Orthorhombic NaAsSTe from first principles

This crystal was derived from NaBiSTe (Pmm2; itself made from NaBiS2 by substitution) by replacing Bi by As.

Structure relaxed by PBE in a DFT program. Relaxed separately: the machine-learned potential PET-OMAD-S.

Computing times, on virtual CPUs of a shared Intel Xeon (Granite Rapids) server
Method | k-points | One run
PBE | 8×6×3 | 4.1 min on 1 CPU
PET-OMAD-S | n/a | 1.2 s on 1 CPU
One run is the wall time to compute the 12-atom cell from scratch, at fixed geometry with those k-points, plus any analysis of its bands, orbitals and charges, which differs between methods.

A machine-learned potential finds that this structure, once disturbed, distorts and gains at least 179 meV per atom. The density of states is a broadened average over interpolated bands, and can be 20% or more from the value at the Fermi level itself. The formation energy's elemental references include the S8 molecule.

Property | PBE | PET-OMAD-S
Formation energy (eV/atom) | −0.281 | −0.289
Volume per atom (Å³) | 25.67 | 23.53
Density of states within 0.4 eV of E_F (states/eV per atom) | 0.32 | n/a

It has no band gap in PBE, and the states at the Fermi level are mainly As p, Te p and S p.

At 0 K, PET-OMAD-S finds it unstable, with imaginary vibration at the zone centre (down to 332i cm⁻¹).

data_NaAsSTe
_symmetry_space_group_name_H-M 'Pmm2'
_symmetry_Int_Tables_number 25
_cell_length_a 3.963
_cell_length_b 5.63
_cell_length_c 13.806
_cell_angle_alpha 90
_cell_angle_beta 90
_cell_angle_gamma 90
loop_
_atom_site_label
_atom_site_fract_x
_atom_site_fract_y
_atom_site_fract_z
Na1 0 0 0.0493
Na2 0 0 0.6319
Na3 0 0 0.3329
S1 0 0.5 0.6853
S2 0.5 0 0.4952
S3 0.5 0 0.1825
Te1 0 0.5 0.0136
Te2 0.5 0 0.8385
Te3 0 0.5 0.3557
As1 0.5 0.5 0.7821
As2 0.5 0.5 0.4853
As3 0.5 0.5 0.1476